Relaxed structures: Ti3Sn

Biaxial strain was applied to Ti3Sn in the (001) plane. Positive strain is tensile. The atoms and the rest of the lattice relaxed, so that the only stress is the imposed one.

Ti3Sn (Cmcm), relaxed in AM05 (VASP):
{"group": "Cmcm", "cell": {"a": 5.688, "b": 10.376, "c": 4.687}, "sites": [["Sn", "4c", 0, 0.3324, 0.25], ["Ti", "4c", 0, 0.1775, 0.75], ["Ti", "8g", 0.2417, 0.0734, 0.25]]}

Ti3Sn (Cmcm), relaxed in OFR2 (VASP):
{"group": "Cmcm", "cell": {"a": 5.719, "b": 10.394, "c": 4.713}, "sites": [["Sn", "4c", 0, 0.3324, 0.25], ["Ti", "4c", 0, 0.1768, 0.75], ["Ti", "8g", 0.2425, 0.074, 0.25]]}

Ti3Sn (Cmcm), relaxed in r2SCAN+D3(BJ) (our DFT code):
{"group": "Cmcm", "cell": {"a": 5.694, "b": 10.418, "c": 4.705}, "sites": [["Sn", "4c", 0, 0.3325, 0.75], ["Ti", "4c", 0, 0.1789, 0.25], ["Ti", "8g", 0.2418, 0.0732, 0.75]]}

Ti3Sn (Cmcm), relaxed in HSE06 (our DFT code):
{"group": "Cmcm", "cell": {"a": 5.701, "b": 10.467, "c": 4.72}, "sites": [["Sn", "4c", 0, 0.3325, 0.75], ["Ti", "4c", 0, 0.1799, 0.25], ["Ti", "8g", 0.243, 0.0724, 0.75]]}

Ti3Sn (Cmcm), relaxed in vdW-DF-cx (SIESTA):
{"group": "Cmcm", "cell": {"a": 5.721, "b": 10.448, "c": 4.71}, "sites": [["Sn", "4c", 0, 0.3326, 0.75], ["Ti", "4c", 0, 0.1771, 0.25], ["Ti", "8g", 0.2401, 0.0729, 0.75]]}

Ti3Sn (Cmcm), -1.5% biaxial strain in the (001) plane, relaxed in r2SCAN (our DFT code):
{"group": "Cmcm", "cell": {"a": 5.647, "b": 10.333, "c": 4.781}, "sites": [["Sn", "4c", 0, 0.3322, 0.25], ["Ti", "4c", 0, 0.1796, 0.75], ["Ti", "8g", 0.2421, 0.0735, 0.25]]}

Ti3Sn (Cmcm), -1.5% biaxial strain in the (001) plane, relaxed in PBEsol (our DFT code):
{"group": "Cmcm", "cell": {"a": 5.61, "b": 10.224, "c": 4.74}, "sites": [["Sn", "4c", 0, 0.3322, 0.25], ["Ti", "4c", 0, 0.1782, 0.75], ["Ti", "8g", 0.2417, 0.0738, 0.25]]}

Ti3Sn (Cmcm), -1.5% biaxial strain in the (001) plane, relaxed in AM05 (VASP):
{"group": "Cmcm", "cell": {"a": 5.604, "b": 10.22, "c": 4.732}, "sites": [["Sn", "4c", 0, 0.3321, 0.75], ["Ti", "4c", 0, 0.1784, 0.25], ["Ti", "8g", 0.242, 0.0737, 0.75]]}

Ti3Sn (Cmcm), -1.5% biaxial strain in the (001) plane, relaxed in OFR2 (VASP):
{"group": "Cmcm", "cell": {"a": 5.635, "b": 10.236, "c": 4.76}, "sites": [["Sn", "4c", 0, 0.332, 0.25], ["Ti", "4c", 0, 0.1776, 0.75], ["Ti", "8g", 0.2428, 0.0743, 0.25]]}

Ti3Sn (Cmcm), -1.5% biaxial strain in the (001) plane, relaxed in r2SCAN+D3(BJ) (our DFT code):
{"group": "Cmcm", "cell": {"a": 5.608, "b": 10.261, "c": 4.749}, "sites": [["Sn", "4c", 0, 0.3321, 0.25], ["Ti", "4c", 0, 0.1797, 0.75], ["Ti", "8g", 0.2421, 0.0735, 0.25]]}

Ti3Sn (Cmcm), -1.5% biaxial strain in the (001) plane, relaxed in HSE06 (our DFT code):
{"group": "Cmcm", "cell": {"a": 5.615, "b": 10.309, "c": 4.765}, "sites": [["Sn", "4c", 0, 0.3319, 0.25], ["Ti", "4c", 0, 0.1807, 0.75], ["Ti", "8g", 0.2433, 0.0729, 0.25]]}

Ti3Sn (Cmcm), -1.5% biaxial strain in the (001) plane, relaxed in vdW-DF-cx (SIESTA):
{"group": "Cmcm", "cell": {"a": 5.632, "b": 10.296, "c": 4.757}, "sites": [["Sn", "4c", 0, 0.3322, 0.25], ["Ti", "4c", 0, 0.1782, 0.75], ["Ti", "8g", 0.2406, 0.0732, 0.25]]}

Ti3Sn (Cmcm), -3% biaxial strain in the (001) plane, relaxed in r2SCAN (our DFT code):
{"group": "Cmcm", "cell": {"a": 5.561, "b": 10.176, "c": 4.827}, "sites": [["Sn", "4c", 0, 0.3318, 0.75], ["Ti", "4c", 0, 0.1805, 0.25], ["Ti", "8g", 0.2421, 0.0736, 0.75]]}

Ti3Sn (Cmcm), -3% biaxial strain in the (001) plane, relaxed in PBEsol (our DFT code):
{"group": "Cmcm", "cell": {"a": 5.525, "b": 10.068, "c": 4.789}, "sites": [["Sn", "4c", 0, 0.3319, 0.75], ["Ti", "4c", 0, 0.1792, 0.25], ["Ti", "8g", 0.2415, 0.0739, 0.75]]}

Ti3Sn (Cmcm), -3% biaxial strain in the (001) plane, relaxed in AM05 (VASP):
{"group": "Cmcm", "cell": {"a": 5.519, "b": 10.065, "c": 4.779}, "sites": [["Sn", "4c", 0, 0.3318, 0.25], ["Ti", "4c", 0, 0.1794, 0.75], ["Ti", "8g", 0.2419, 0.0738, 0.25]]}

Ti3Sn (Cmcm), -3% biaxial strain in the (001) plane, relaxed in OFR2 (VASP):
{"group": "Cmcm", "cell": {"a": 5.549, "b": 10.08, "c": 4.807}, "sites": [["Sn", "4c", 0, 0.3317, 0.25], ["Ti", "4c", 0, 0.1784, 0.75], ["Ti", "8g", 0.2429, 0.0745, 0.25]]}

Ti3Sn (Cmcm), -3% biaxial strain in the (001) plane, relaxed in r2SCAN+D3(BJ) (our DFT code):
{"group": "Cmcm", "cell": {"a": 5.523, "b": 10.105, "c": 4.793}, "sites": [["Sn", "4c", 0, 0.3318, 0.75], ["Ti", "4c", 0, 0.1805, 0.25], ["Ti", "8g", 0.242, 0.0736, 0.75]]}

Ti3Sn (Cmcm), -3% biaxial strain in the (001) plane, relaxed in HSE06 (our DFT code):
{"group": "Cmcm", "cell": {"a": 5.53, "b": 10.152, "c": 4.811}, "sites": [["Sn", "4c", 0, 0.3315, 0.25], ["Ti", "4c", 0, 0.1814, 0.75], ["Ti", "8g", 0.2435, 0.0733, 0.25]]}

Ti3Sn (Cmcm), -3% biaxial strain in the (001) plane, relaxed in vdW-DF-cx (SIESTA):
{"group": "Cmcm", "cell": {"a": 5.546, "b": 10.139, "c": 4.805}, "sites": [["Sn", "4c", 0, 0.3319, 0.25], ["Ti", "4c", 0, 0.1791, 0.75], ["Ti", "8g", 0.2407, 0.0734, 0.25]]}

Ti3Sn (Cmcm), -4.5% biaxial strain in the (001) plane, relaxed in r2SCAN (our DFT code):
{"group": "Cmcm", "cell": {"a": 5.475, "b": 10.019, "c": 4.873}, "sites": [["Sn", "4c", 0, 0.3315, 0.25], ["Ti", "4c", 0, 0.1814, 0.75], ["Ti", "8g", 0.2416, 0.0736, 0.25]]}

Ti3Sn (Cmcm), -4.5% biaxial strain in the (001) plane, relaxed in PBEsol (our DFT code):
{"group": "Cmcm", "cell": {"a": 5.439, "b": 9.912, "c": 4.838}, "sites": [["Sn", "4c", 0, 0.3316, 0.25], ["Ti", "4c", 0, 0.1803, 0.75], ["Ti", "8g", 0.241, 0.0739, 0.25]]}

Ti3Sn (Cmcm), -4.5% biaxial strain in the (001) plane, relaxed in AM05 (VASP):
{"group": "Cmcm", "cell": {"a": 5.433, "b": 9.909, "c": 4.826}, "sites": [["Sn", "4c", 0, 0.3315, 0.25], ["Ti", "4c", 0, 0.1805, 0.75], ["Ti", "8g", 0.2413, 0.0738, 0.25]]}

Ti3Sn (Cmcm), -4.5% biaxial strain in the (001) plane, relaxed in OFR2 (VASP):
{"group": "Cmcm", "cell": {"a": 5.463, "b": 9.924, "c": 4.854}, "sites": [["Sn", "4c", 0, 0.3315, 0.75], ["Ti", "4c", 0, 0.1793, 0.25], ["Ti", "8g", 0.2426, 0.0745, 0.75]]}

Ti3Sn (Cmcm), -4.5% biaxial strain in the (001) plane, relaxed in r2SCAN+D3(BJ) (our DFT code):
{"group": "Cmcm", "cell": {"a": 5.438, "b": 9.948, "c": 4.837}, "sites": [["Sn", "4c", 0, 0.3315, 0.75], ["Ti", "4c", 0, 0.1814, 0.25], ["Ti", "8g", 0.2416, 0.0737, 0.75]]}

Ti3Sn (Cmcm), -4.5% biaxial strain in the (001) plane, relaxed in HSE06 (our DFT code):
{"group": "Cmcm", "cell": {"a": 5.444, "b": 9.995, "c": 4.857}, "sites": [["Sn", "4c", 0, 0.3312, 0.75], ["Ti", "4c", 0, 0.1819, 0.25], ["Ti", "8g", 0.2434, 0.0734, 0.75]]}

Ti3Sn (Cmcm), -4.5% biaxial strain in the (001) plane, relaxed in vdW-DF-cx (SIESTA):
{"group": "Cmcm", "cell": {"a": 5.461, "b": 9.982, "c": 4.852}, "sites": [["Sn", "4c", 0, 0.3318, 0.75], ["Ti", "4c", 0, 0.1803, 0.25], ["Ti", "8g", 0.2403, 0.0735, 0.75]]}

Ti3Sn (Cmcm), -4.5% biaxial strain in the (001) plane, other dimensions held, relaxed in r2SCAN (our DFT code):
{"group": "Cmcm", "cell": {"a": 5.475, "b": 10.019, "c": 4.735}, "sites": [["Sn", "4c", 0, 0.3317, 0.25], ["Ti", "4c", 0, 0.1809, 0.75], ["Ti", "8g", 0.2416, 0.0733, 0.25]]}

Ti3Sn (Cmcm), -4.5% biaxial strain in the (001) plane, other dimensions held, relaxed in PBEsol (our DFT code):
{"group": "Cmcm", "cell": {"a": 5.439, "b": 9.912, "c": 4.692}, "sites": [["Sn", "4c", 0, 0.3319, 0.25], ["Ti", "4c", 0, 0.1796, 0.75], ["Ti", "8g", 0.2411, 0.0738, 0.25]]}

Ti3Sn (Cmcm), -4.5% biaxial strain in the (001) plane, other dimensions held, relaxed in AM05 (VASP):
{"group": "Cmcm", "cell": {"a": 5.433, "b": 9.909, "c": 4.686}, "sites": [["Sn", "4c", 0, 0.3317, 0.25], ["Ti", "4c", 0, 0.1797, 0.75], ["Ti", "8g", 0.2414, 0.0737, 0.25]]}

Ti3Sn (Cmcm), -4.5% biaxial strain in the (001) plane, other dimensions held, relaxed in OFR2 (VASP):
{"group": "Cmcm", "cell": {"a": 5.463, "b": 9.924, "c": 4.713}, "sites": [["Sn", "4c", 0, 0.3317, 0.75], ["Ti", "4c", 0, 0.1789, 0.25], ["Ti", "8g", 0.2424, 0.0743, 0.75]]}

Ti3Sn (Cmcm), -4.5% biaxial strain in the (001) plane, other dimensions held, relaxed in r2SCAN+D3(BJ) (our DFT code):
{"group": "Cmcm", "cell": {"a": 5.438, "b": 9.948, "c": 4.706}, "sites": [["Sn", "4c", 0, 0.3317, 0.75], ["Ti", "4c", 0, 0.181, 0.25], ["Ti", "8g", 0.2413, 0.0734, 0.75]]}

Ti3Sn (Cmcm), -4.5% biaxial strain in the (001) plane, other dimensions held, relaxed in HSE06 (our DFT code):
{"group": "Cmcm", "cell": {"a": 5.444, "b": 9.995, "c": 4.72}, "sites": [["Sn", "4c", 0, 0.3315, 0.75], ["Ti", "4c", 0, 0.1817, 0.25], ["Ti", "8g", 0.2428, 0.073, 0.75]]}

Ti3Sn (Cmcm), -4.5% biaxial strain in the (001) plane, other dimensions held, relaxed in vdW-DF-cx (SIESTA):
{"group": "Cmcm", "cell": {"a": 5.461, "b": 9.982, "c": 4.71}, "sites": [["Sn", "4c", 0, 0.3319, 0.75], ["Ti", "4c", 0, 0.1795, 0.25], ["Ti", "8g", 0.2404, 0.0733, 0.75]]}
